Relaxed structures: Ba3SrNb2O9

Shear strain was applied to Ba3SrNb2O9 between [0001] and [11-20]. The strain is the decrease of the right angle between them, in hundredths of a radian. Only the atoms relaxed in the strained cells.

Ba3SrNb2O9 (P-3m1), +2.25% shear strain between [0001] and [11-20], relaxed in r2SCAN (VASP):
{"group": "P-1", "cell": {"a": 5.959, "b": 5.959, "c": 7.654, "alpha": 90.64, "beta": 90.64, "gamma": 120.0}, "sites": [["Ba", "1a", 0, 0, 0], ["Ba", "2i", 0.3331, 0.6666, 0.2967], ["Nb", "2i", 0.3314, 0.6647, 0.8324], ["O", "1c", 0, 0.5, 0], ["O", "1d", 0.5, 0, 0], ["O", "1e", 0.5, 0.5, 0], ["O", "2i", 0.1675, 0.8134, 0.7026], ["O", "2i", 0.1675, 0.3454, 0.7079], ["O", "2i", 0.3632, 0.1865, 0.3024], ["Sr", "1b", 0, 0, 0.5]]}

Ba3SrNb2O9 (P-3m1), +2.25% shear strain between [0001] and [11-20], relaxed in PBEsol (VASP):
{"group": "P-1", "cell": {"a": 5.899, "b": 5.899, "c": 7.71, "alpha": 90.64, "beta": 90.64, "gamma": 120.0}, "sites": [["Ba", "1a", 0, 0, 0], ["Ba", "2i", 0.3329, 0.6663, 0.2856], ["Nb", "2i", 0.3311, 0.6645, 0.8321], ["O", "1c", 0, 0.5, 0], ["O", "1d", 0.5, 0, 0], ["O", "1e", 0.5, 0.5, 0], ["O", "2i", 0.1637, 0.8142, 0.7061], ["O", "2i", 0.1642, 0.3401, 0.7117], ["O", "2i", 0.36, 0.1852, 0.2997], ["Sr", "1b", 0, 0, 0.5]]}

Ba3SrNb2O9 (P-3m1), +4.5% shear strain between [0001] and [11-20], relaxed in r2SCAN (VASP):
{"group": "P-1", "cell": {"a": 5.96, "b": 5.96, "c": 7.656, "alpha": 91.29, "beta": 91.29, "gamma": 119.99}, "sites": [["Ba", "1a", 0, 0, 0], ["Ba", "2i", 0.3328, 0.6667, 0.2965], ["Nb", "2i", 0.33, 0.663, 0.8322], ["O", "1c", 0, 0.5, 0], ["O", "1d", 0.5, 0, 0], ["O", "1e", 0.5, 0.5, 0], ["O", "2i", 0.1578, 0.3381, 0.7122], ["O", "2i", 0.1611, 0.8065, 0.7021], ["O", "2i", 0.3704, 0.1958, 0.3059], ["Sr", "1b", 0, 0, 0.5]]}

Ba3SrNb2O9 (P-3m1), +4.5% shear strain between [0001] and [11-20], relaxed in PBEsol (VASP):
{"group": "P-1", "cell": {"a": 5.899, "b": 5.899, "c": 7.711, "alpha": 91.29, "beta": 91.29, "gamma": 119.99}, "sites": [["Ba", "1a", 0, 0, 0], ["Ba", "2i", 0.3328, 0.6666, 0.2858], ["Nb", "2i", 0.3291, 0.6626, 0.8319], ["O", "1c", 0, 0.5, 0], ["O", "1d", 0.5, 0, 0], ["O", "1e", 0.5, 0.5, 0], ["O", "2i", 0.1522, 0.3321, 0.7163], ["O", "2i", 0.156, 0.8071, 0.7063], ["O", "2i", 0.3695, 0.1962, 0.3046], ["Sr", "1b", 0, 0, 0.5]]}

Ba3SrNb2O9 (P-3m1), +6.75% shear strain between [0001] and [11-20], relaxed in r2SCAN (VASP):
{"group": "P-1", "cell": {"a": 5.96, "b": 5.96, "c": 7.658, "alpha": 91.93, "beta": 91.93, "gamma": 119.97}, "sites": [["Ba", "1a", 0, 0, 0], ["Ba", "2i", 0.3328, 0.6673, 0.2963], ["Nb", "2i", 0.3286, 0.6615, 0.8319], ["O", "1c", 0, 0.5, 0], ["O", "1d", 0.5, 0, 0], ["O", "1e", 0.5, 0.5, 0], ["O", "2i", 0.1487, 0.3314, 0.7162], ["O", "2i", 0.1544, 0.7999, 0.7017], ["O", "2i", 0.3776, 0.2039, 0.309], ["Sr", "1b", 0, 0, 0.5]]}

Ba3SrNb2O9 (P-3m1), +6.75% shear strain between [0001] and [11-20], relaxed in PBEsol (VASP):
{"group": "P-1", "cell": {"a": 5.9, "b": 5.9, "c": 7.713, "alpha": 91.93, "beta": 91.93, "gamma": 119.97}, "sites": [["Ba", "1a", 0, 0, 0], ["Ba", "2i", 0.333, 0.6673, 0.2859], ["Nb", "2i", 0.3276, 0.661, 0.8316], ["O", "1c", 0, 0.5, 0], ["O", "1d", 0.5, 0, 0], ["O", "1e", 0.5, 0.5, 0], ["O", "2i", 0.1412, 0.3256, 0.7199], ["O", "2i", 0.1506, 0.802, 0.706], ["O", "2i", 0.3772, 0.2061, 0.3079], ["Sr", "1b", 0, 0, 0.5]]}
